Relaxed structures: YTaO4

Hydrostatic pressure was applied to YTaO4. The atoms and the lattice relaxed at each pressure.

YTaO4 (P-4m2), at 3 GPa, relaxed in PBE:
{"group": "P-4m2", "cell": {"a": 3.574, "c": 5.388}, "sites": [["O", "2g", 0, 0.5, 0.1765], ["O", "2g", 0, 0.5, 0.7308], ["Ta", "1a", 0, 0, 0], ["Y", "1c", 0.5, 0.5, 0.5]]}

YTaO4 (P-4m2), at 6 GPa, relaxed in PBE:
{"group": "P-4m2", "cell": {"a": 3.56, "c": 5.343}, "sites": [["O", "2g", 0, 0.5, 0.1805], ["O", "2g", 0, 0.5, 0.7334], ["Ta", "1a", 0, 0, 0], ["Y", "1c", 0.5, 0.5, 0.5]]}

YTaO4 (P-4m2), at 9 GPa, relaxed in PBE:
{"group": "P-4m2", "cell": {"a": 3.547, "c": 5.304}, "sites": [["O", "2g", 0, 0.5, 0.1842], ["O", "2g", 0, 0.5, 0.7358], ["Ta", "1a", 0, 0, 0], ["Y", "1c", 0.5, 0.5, 0.5]]}
